Rb2Cd8As5P (Pm)

Rb2Cd8As5P was modelled from RbCd4As3 (R-3m) by replacing 16.7% of the As by P in an ordered pattern.

Structure relaxed by PBE in the program VASP. Relaxed separately: the machine-learned potential SevenNet-l3i5.

Computing times, on virtual CPUs of a shared server
Method | k-points | One run
PBE (VASP) | 7×4×3 | 2.2 min on 8 CPUs
SevenNet-l3i5 | n/a | under 1 s on 1 CPU
One run is the wall time to compute the 16-atom cell from scratch, at fixed geometry with those k-points, plus any analysis of its bands, orbitals and charges, which differs between methods.

The density of states is a broadened average over interpolated bands, and can be 20% or more from the value at the Fermi level itself. The orbitals' densities at the program's own Fermi level add up to more than the PBE density of states. Two such values in three are over 10% too low, and some by half. The formation energy's elemental references include orthorhombic P.

Property | PBE | SevenNet-l3i5
Formation energy (eV/atom) | −0.239 | −0.246
Volume per atom (Å³) | 27.87 | 28.16
Bulk modulus (GPa) | n/a | 29
Density of states within 0.4 eV of E_F (states/eV per atom) | 0.07 | n/a

It has no band gap in PBE.

At 0 K, SevenNet-l3i5 finds no imaginary vibration in a supercell of 64 atoms.

Monoclinic, Pm (No. 6), with a = 7.852 Å, b = 4.536 Å, c = 12.792 Å, β = 101.8°
P 1a (0.234, 0, 0.6989)
As 1b (0.730, 1/2, 0.6927), 1a (0.770, 0, 0.3078), 1b (0.269, 1/2, 0.3080), 1a (0.000, 0, 0.9999), 1b (0.499, 1/2, 0.9994)
Rb 1b (0.004, 1/2, 0.5020), 1a (0.497, 0, 0.5013)
Cd 1a (0.086, 0, 0.2568), 1b (0.586, 1/2, 0.2592), 1a (0.919, 0, 0.7368), 1b (0.406, 1/2, 0.7380), 1a (0.302, 0, 0.9067), 1b (0.802, 1/2, 0.9069), 1a (0.697, 0, 0.0926), 1b (0.198, 1/2, 0.0928)